Computed properties of Ca2InVO6 (P21/c)

The starting structure is that of SrSnO3 (Pnma), with Sn replaced by equal parts of In and V and Sr replaced by Ca in one ordered arrangement.

VASP relaxed the cell in PBE, with PBE PAW potentials (O, Ca_sv, V_sv, In_d), a 520 eV cutoff, Gaussian smearing of 0.1 eV. A copy was also relaxed with the machine-learned potential CHGNet 0.3.0.

Computing times, on virtual CPUs of a shared server
Method | k-points | One run
PBE (VASP) | 4×6×6 | 3.7 min on 12 CPUs
LAK (VASP) | 4×6×6 | 8.1 min on 16 CPUs
HSE06 (VASP) | 2×3×3 | 20 min on 16 CPUs
CHGNet 0.3.0 | n/a | under 1 s on 1 CPU
One run is the wall time to compute the 20-atom cell from scratch, at fixed geometry with those k-points, plus any analysis of its bands, orbitals and charges, which differs between methods.

A machine-learned potential finds that this structure, once disturbed, distorts and gains at least 67 meV per atom.

The crystal is monoclinic (P21/c). Its primitive cell in POSCAR format:
Ca2InVO6
1.0
8.1569 0 -0.038
0 5.3837 0
-0.0268 0 5.6295
O Ca V In
12 4 2 2
Direct
0.4545 0.7199 0.2832
0.0771 0.8022 0.7981
0.5455 0.2199 0.2168
0.9229 0.3022 0.7019
0.5455 0.2801 0.7168
0.9229 0.1978 0.2019
0.4545 0.7801 0.7832
0.0771 0.6978 0.2981
0.2865 0.0947 0.4774
0.2865 0.4053 0.9774
0.7135 0.5947 0.0226
0.7135 0.9053 0.5226
0.2596 0.5284 0.556
0.2596 0.9716 0.056
0.7404 0.0284 0.944
0.7404 0.4716 0.444
0.5 0.5 0
0.5 0 0.5
0 0 0.5
0 0.5 0

Ca has 6 O at 2.26 to 2.51 Å; V has 6 O at 1.82 to 2.02 Å; In has 6 O at 2.08 to 2.40 Å.

Property | Method and value
Formation energy (eV/atom) | PBE gives −2.386
Volume per atom (Å³) | PBE gives 12.36, CHGNet 0.3.0 gives 12.31

It has no band gap in PBE.

At 0 K, CHGNet 0.3.0 finds it unstable, with imaginary vibration at the zone centre (down to 416i cm⁻¹).